Tetragonal SrNi4Ge2 from first principles

The starting structure is that of SrNi4Sn2 (I4/mcm), with Sn replaced by Ge.

VASP relaxed the atoms and the lattice in PBE, with PBE PAW potentials (Ni_pv, Ge_d, Sr_sv), a 520 eV cutoff, Gaussian smearing of 0.1 eV and 5×5×5 k-points along the computed cell's own vectors. The spins are collinear and spin–orbit coupling is left out, so no moment has an orbital part. An atom's moment is the part within a sphere round it, so the atoms' moments needn't add up to the cell's.

Computing times, on virtual CPUs of a shared Intel Xeon server
Method | k-points | Work | Runs | Total CPU time
PBE (VASP) | 5×5×5 | 1 cell of 14 atoms, relaxed | 5 | 5.2 h
A total includes any relaxation, mostly from another method's geometry, and further runs for band edges, spin states, other properties or references, whose cells and meshes can differ.

The PBE formation energy is against the pure elements, each relaxed by the same method, and has no fitted corrections. In a test on known compounds, such values lay typically 0.05 eV per atom from measured enthalpies, and over 0.18 in one case of ten. It doesn't show whether the crystal is stable against other compounds.

Property | Method and value
Net spin moment of the 14-atom cell | PBE gives 0.00 μB
Formation energy | PBE gives −0.345 eV/atom
Volume | PBE gives 15.13 Å³ per atom

In PBE the state given has no atom with a moment of 0.1 μB or more, and no gap or one of under 0.1 eV. Its spins started with sizes of 1.5 μB on Ni. The crystal was first relaxed from a start with parallel spins, and two other patterns of signs were then tried at that geometry. Both ended with much the same moments as the first. An order that wasn't tried may lie lower. The relaxation kept the symmetry of the atoms and their starting spins. Any distortions of under 0.02 Å were then averaged out.

The crystal is tetragonal, I4/mcm (No. 140), with a = 7.614 Å, c = 7.308 Å. These and the sites are of the conventional cell, and the computed one has 14 atoms.

Element | Site | Position | Spin moment in PBE (μB)
Ni | 16l | 0.3581, 0.1419, 0.1633 | 0.00
Ge | 8h | 0.1544, 0.3456, 0 | 0.00
Sr | 4a | 0, 0, 1/4 | 0.00